Orthorhombic Na2PtS2 from first principles

This crystal was modelled from K2PtS2 (Immm) by replacing K by Na.

Method
PBEsol: plane-wave DFT (VASP), gave the structure
mBJ: DFT with a model potential (VASP), at the PBEsol geometry
PET-OMAD-S: machine-learned potential, relaxed for itself

Computing times, on virtual CPUs of a shared Intel Xeon server
Method | k-points | One run
PBEsol (VASP) | 8×8×8 | 51 s on 1 CPU
mBJ (VASP) | 8×8×8 | 3.2 min on 1 CPU
PET-OMAD-S | n/a | under 1 s on 1 CPU
One run is the wall time to compute the 5-atom cell from scratch, at fixed geometry with those k-points, plus any analysis of its bands, orbitals and charges, which differs between methods.

Spin-orbit coupling is left out of the properties listed below, though the crystal holds Pt. The formation energy's elemental references include the S8 molecule.

Structure
The crystal is orthorhombic (Immm). Its primitive cell in extended XYZ format, in Å:
5
Lattice="-1.7588 3.3038 4.2383 1.7588 -3.3038 4.2383 1.7588 3.3038 -4.2383" pbc="T T T"
S 0 1.757 4.238
S 1.759 1.547 0
Na 0 3.304 1.702
Na 1.759 0 2.537
Pt 0 0 0

Properties
Property | Method and value
Band gap (eV) | PBEsol gives 0.61, mBJ gives 1.65
Formation energy (eV/atom) | PBEsol gives −0.866, PET-OMAD-S gives −0.871
Volume per atom (Å³) | PBEsol gives 19.70, PET-OMAD-S gives 19.69
Mean static permittivity | PBEsol gives 14.3
Bulk modulus (GPa) | PET-OMAD-S gives 41
Harmonic-mean hole mass (m_e) | PBEsol gives 1.09, mBJ gives 1.51
Long-wavelength refractive index | PBEsol gives 2.58
Highest TO phonon at Γ (cm⁻¹) | PBEsol gives 354, PET-OMAD-S gives 352

In PBEsol the gap is indirect; the valence edge is mainly Pt d and S p; the conduction edge is mainly Pt d.

Stability
At 0 K, PBEsol finds almost no stiffness against one strain.